Crystal record: Hf2Sn3S10 (C2/m)

Hf2Sn3S10 was modelled from Hf2Sn3Se10 (C2/m; itself made from SnSe2 by substitution) by replacing Se by S.

Method
The geometry is from r2SCAN+D3(BJ) (VASP, 450 eV cutoff) under symmetry constraints. Single-point runs followed with the hybrid HSE06+D3(BJ) (VASP). Values from rev-vdW-DF2 (VASP) follow a separate relaxation.

Computing times, on virtual CPUs of a shared AMD EPYC server
Method | k-points | One run
r2SCAN+D3(BJ) (VASP) | 8×8×2 | 3.2 min on 16 CPUs
rev-vdW-DF2 (VASP) | 8×8×2 | 3.4 min on 12 CPUs
MS-PBEl (VASP) | 8×8×2 | 5.8 min on 8 CPUs
HSE06+D3(BJ) (VASP) | 5×5×1 | 20 min on 16 CPUs
One run is the wall time to compute the 15-atom cell from scratch, at fixed geometry with those k-points, plus any analysis of its bands, orbitals and charges, which differs between methods.

The formation energy's elemental references include the S8 molecule.

Properties
Band gap (eV): r2SCAN+D3(BJ) gives 0.73, HSE06+D3(BJ) gives 1.26, rev-vdW-DF2 gives 0.19
Formation energy (eV/atom): r2SCAN+D3(BJ) gives −1.059, rev-vdW-DF2 gives −0.949
Volume per atom (Å³): r2SCAN+D3(BJ) gives 22.86, rev-vdW-DF2 gives 22.84
Harmonic-mean electron mass (m_e): r2SCAN+D3(BJ) gives 0.568

In r2SCAN+D3(BJ) the gap is indirect; the valence edge is mainly S p; the conduction edge is mainly Sn s, Hf d and S p.

Structure
The crystal is monoclinic (C2/m). Its primitive cell in fractional coordinates:
a, b, c = 3.636, 6.933, 14.108 Å; α, β, γ = 92.47°, 90°, 105.2°
S 0.2299 0.4598 0.7829
S 0.9693 0.9386 0.8167
S 0.8315 0.663 0.5824
S 0.5676 0.1352 0.6181
S 0.4324 0.8648 0.3819
S 0.1685 0.337 0.4176
S 0.0307 0.0614 0.1833
S 0.7701 0.5402 0.2171
S 0.6313 0.2626 0.9811
S 0.3687 0.7374 0.0189
Sn 0 0 0
Sn 0.1996 0.3993 0.6005
Sn 0.8004 0.6007 0.3995
Hf 0.599 0.198 0.799
Hf 0.401 0.802 0.201